Relaxed structures: Rh

Films of Rh with (11-20) faces were cut to different thicknesses. Each has the bulk's composition, and bare surfaces. The in-plane lattice was held at the bulk's, and all atoms relaxed.

The (11-20) surface of Rh (P63/mmc), 5.5 Å film, relaxed in PBE (Quantum ESPRESSO):
8
Lattice="4.3864 0 0 0 4.7237 0 0 0 17.0875" pbc="T T F"
Rh 3.29 0.734 6.621
Rh 1.097 3.99 6.621
Rh 1.097 1.649 7.86
Rh 3.29 3.074 7.86
Rh 3.29 0.713 9.227
Rh 1.097 4.011 9.227
Rh 1.097 1.628 10.466
Rh 3.29 3.095 10.466

The (11-20) surface of Rh (P63/mmc), 6.8 Å film, relaxed in PBE (Quantum ESPRESSO):
10
Lattice="4.3864 0 0 0 4.7237 0 0 0 18.45" pbc="T T F"
Rh 3.29 0.753 6.623
Rh 1.097 3.971 6.623
Rh 1.097 1.617 7.829
Rh 3.29 3.107 7.829
Rh 3.29 0.788 9.225
Rh 1.097 3.936 9.225
Rh 1.097 1.617 10.621
Rh 3.29 3.107 10.621
Rh 3.29 0.753 11.827
Rh 1.097 3.971 11.827

The (11-20) surface of Rh (P63/mmc), 8.2 Å film, relaxed in PBE (Quantum ESPRESSO):
12
Lattice="4.3864 0 0 0 4.7237 0 0 0 19.8126" pbc="T T F"
Rh 3.29 0.735 6.643
Rh 1.097 3.988 6.643
Rh 1.097 1.632 7.864
Rh 3.29 3.092 7.864
Rh 3.29 0.778 9.213
Rh 1.097 3.946 9.213
Rh 1.097 1.584 10.6
Rh 3.29 3.14 10.6
Rh 3.29 0.73 11.949
Rh 1.097 3.994 11.949
Rh 1.097 1.627 13.17
Rh 3.29 3.097 13.17

The (11-20) surface of Rh (P63/mmc), 9.5 Å film, relaxed in PBE (Quantum ESPRESSO):
14
Lattice="4.3864 0 0 0 4.7237 0 0 0 21.1751" pbc="T T F"
Rh 3.29 0.735 6.615
Rh 1.097 3.988 6.615
Rh 1.097 1.624 7.854
Rh 3.29 3.1 7.854
Rh 3.29 0.779 9.236
Rh 1.097 3.945 9.236
Rh 1.097 1.581 10.588
Rh 3.29 3.143 10.588
Rh 3.29 0.779 11.939
Rh 1.097 3.945 11.939
Rh 1.097 1.624 13.321
Rh 3.29 3.1 13.321
Rh 3.29 0.735 14.56
Rh 1.097 3.988 14.56
